Computed properties of BaSrGe2S6 (P-6m2)

BaSrGe2S6 was built from BaSrTi2S6 (P-6m2; itself made from BaTiS3 by substitution) by replacing Ti by Ge.

How was it computed?
We optimised the atoms and lattice with plane-wave PBE in VASP, keeping the symmetry. For comparison we relaxed it with the machine-learned potential SevenNet-l3i5.

Computing times, on virtual CPUs of a shared server
Method | k-points | One run
PBE (VASP) | 5×5×5 | 2.7 min on 1 CPU
SevenNet-l3i5 | n/a | under 1 s on 1 CPU
One run is the wall time to compute the 10-atom cell from scratch, at fixed geometry with those k-points, plus any analysis of its bands, orbitals and charges, which differs between methods.

A machine-learned potential finds that this structure, once disturbed, distorts and gains at least 187 meV per atom. The formation energy's elemental references include the S8 molecule.

Where are the atoms?
The crystal is hexagonal (P-6m2). Its primitive cell in POSCAR format:
BaSrGe2S6
1.0
6.7375 0 0
-3.3687 5.8348 0
0 0 5.9945
S Ge Sr Ba
6 2 1 1
Direct
0.5047 0.4953 0.5
0.3408 0.1704 0
0.8296 0.6592 0
0.5047 0.0093 0.5
0.8296 0.1704 0
0.9907 0.4953 0.5
0.6667 0.3333 0.7507
0.6667 0.3333 0.2493
0 0 0.5
0.3333 0.6667 0

What does the calculation predict?
Formation energy (eV/atom): PBE gives −0.861, SevenNet-l3i5 gives −0.909
Volume per atom (Å³): PBE gives 23.57, SevenNet-l3i5 gives 23.46

It has no band gap in PBE.

What is known of its stability?
At 0 K, SevenNet-l3i5 finds it unstable, with imaginary vibration at the zone centre (down to 69i cm⁻¹).